Relaxed structures: Ni9InSb2

In Ni9InSb2, one In atom in 4 was replaced by Ga or Sn. All runs used one cell of 48 atoms, in which the atoms and the lattice relaxed.

Ni9InSb2 (P4/mmm), relaxed in r2SCAN:
{"group": "P4/mmm", "cell": {"a": 3.691, "c": 11.056}, "sites": [["In", "1c", 0.5, 0.5, 0], ["Ni", "1a", 0, 0, 0], ["Ni", "2e", 0, 0.5, 0.5], ["Ni", "2g", 0, 0, 0.337], ["Ni", "4i", 0, 0.5, 0.1696], ["Sb", "2h", 0.5, 0.5, 0.3311]]}

Ni9InSb2 (P4/mmm), relaxed in PBEsol:
{"group": "P4/mmm", "cell": {"a": 3.679, "c": 11.02}, "sites": [["In", "1c", 0.5, 0.5, 0], ["Ni", "1a", 0, 0, 0], ["Ni", "2e", 0, 0.5, 0.5], ["Ni", "2g", 0, 0, 0.3369], ["Ni", "4i", 0, 0.5, 0.1694], ["Sb", "2h", 0.5, 0.5, 0.3311]]}

Ga substituting for In in Ni9InSb2 (P4/mmm), 1 in 4, relaxed in r2SCAN:
{"group": "I4/mmm", "cell": {"a": 7.36, "c": 22.028}, "sites": [["Ga", "2b", 0, 0, 0.5], ["In", "2a", 0, 0, 0], ["In", "4c", 0, 0.5, 0], ["Ni", "8h", 0.2436, 0.2436, 0.5], ["Ni", "16m", 0.2494, 0.2494, 0.3321], ["Ni", "16n", 0, 0.2441, 0.4174], ["Ni", "16n", 0, 0.2506, 0.0843], ["Ni", "16n", 0, 0.2507, 0.2499], ["Sb", "4e", 0, 0, 0.1654], ["Sb", "4e", 0, 0, 0.3341], ["Sb", "8g", 0, 0.5, 0.1644]]}

Ga substituting for In in Ni9InSb2 (P4/mmm), 1 in 4, relaxed in PBEsol:
{"group": "I4/mmm", "cell": {"a": 7.336, "c": 21.961}, "sites": [["Ga", "2b", 0, 0, 0.5], ["In", "2a", 0, 0, 0], ["In", "4c", 0, 0.5, 0], ["Ni", "8h", 0.2439, 0.2439, 0.5], ["Ni", "16m", 0.2494, 0.2494, 0.3321], ["Ni", "16n", 0, 0.2443, 0.4174], ["Ni", "16n", 0, 0.2506, 0.0842], ["Ni", "16n", 0, 0.2507, 0.2499], ["Sb", "4e", 0, 0, 0.1654], ["Sb", "4e", 0, 0, 0.3342], ["Sb", "8g", 0, 0.5, 0.1644]]}

Sn substituting for In in Ni9InSb2 (P4/mmm), 1 in 4, relaxed in r2SCAN:
{"group": "I4/mmm", "cell": {"a": 7.382, "c": 22.112}, "sites": [["In", "2a", 0, 0, 0], ["In", "4c", 0, 0.5, 0], ["Ni", "8h", 0.2488, 0.2488, 0.5], ["Ni", "16m", 0.2497, 0.2497, 0.3318], ["Ni", "16n", 0, 0.249, 0.4154], ["Ni", "16n", 0, 0.2501, 0.2498], ["Ni", "16n", 0, 0.2504, 0.0847], ["Sb", "4e", 0, 0, 0.1654], ["Sb", "4e", 0, 0, 0.3338], ["Sb", "8g", 0, 0.5, 0.1657], ["Sn", "2b", 0, 0, 0.5]]}

Sn substituting for In in Ni9InSb2 (P4/mmm), 1 in 4, relaxed in PBEsol:
{"group": "I4/mmm", "cell": {"a": 7.357, "c": 22.042}, "sites": [["In", "2a", 0, 0, 0], ["In", "4c", 0, 0.5, 0], ["Ni", "8h", 0.2489, 0.2489, 0.5], ["Ni", "16m", 0.2498, 0.2498, 0.3318], ["Ni", "16n", 0, 0.2491, 0.4155], ["Ni", "16n", 0, 0.2501, 0.2498], ["Ni", "16n", 0, 0.2504, 0.0846], ["Sb", "4e", 0, 0, 0.1654], ["Sb", "4e", 0, 0, 0.3338], ["Sb", "8g", 0, 0.5, 0.1657], ["Sn", "2b", 0, 0, 0.5]]}
